Hg2Ge2N3As (C2)

This crystal was derived from Hg2Ge2P3As (C2) by replacing P by N.

Method
Structure relaxed by r2SCAN in our DFT code. Relaxed separately: PBEsol (our DFT code), the machine-learned potential PET-OMat-S and r2SCAN+rVV10 (our DFT code).

Computing times, on virtual CPUs of a shared AMD EPYC server
Method | k-points | One run
r2SCAN (our DFT code) | 5×5×5 | 66 s on 1 CPU
PBEsol (our DFT code) | 5×5×5 | 40 s on 1 CPU
r2SCAN+rVV10 (our DFT code) | 5×5×5 | 34 s on 1 CPU
HSE06 (our DFT code) | 5×5×5 | 2.2 min on 2 CPUs
revPBE0 (our DFT code) | 3×3×3 | 66 s on 1 CPU
PET-OMat-S | n/a | under 1 s on 1 CPU
One run is the wall time to compute the 8-atom cell from scratch, at fixed geometry with those k-points, plus any analysis of its bands, orbitals and charges, which differs between methods. Semilocal runs correct the energies, forces and stresses of revPBE0 (our DFT code) for a coarse k-mesh, and a single run's time leaves them out.

Structure
The crystal is monoclinic (C2). Its primitive cell in extended XYZ format, in Å:
8
Lattice="5.086 -2.5475 -0.2601 5.086 2.5475 -0.2601 -2.4037 0 5.2082" pbc="T T T"
N 3.884 -0.947 2.344
N 1.727 1.186 1.665
N 6.041 1.186 3.024
Ge 5.518 -0.138 1.856
Ge 2.251 -0.138 2.832
As 5.086 0.986 -0.26
Hg -0.712 0.023 4.226
Hg 8.48 0.023 0.462

Hg has 1 As at 2.52 and 2 N at 2.32 to 2.36 Å; Ge has 1 As at 2.43 and 3 N at 1.84 to 1.89 Å.

Properties
Property | Method and value
Formation energy (eV/atom) | r2SCAN gives 0.323, PBEsol gives 0.302, PET-OMat-S gives 0.351, r2SCAN+rVV10 gives 0.277
Volume per atom (Å³) | r2SCAN gives 16.47, PBEsol gives 15.92, PET-OMat-S gives 17.29, r2SCAN+rVV10 gives 15.99
Bulk modulus (GPa) | PET-OMat-S gives 51
Highest TO phonon at Γ (cm⁻¹) | r2SCAN gives 775, PBEsol gives 711, PET-OMat-S gives 732

It has no band gap in r2SCAN. Local-orbital LDA in the program SIESTA disagrees on the formation energy, giving 0.053 eV/atom.

Stability
At 0 K, r2SCAN finds no imaginary vibration at the zone centre, though PET-OMat-S finds it unstable, with imaginary vibration in a supercell of 64 atoms (down to 33i cm⁻¹). In r2SCAN it is unstable against its elements.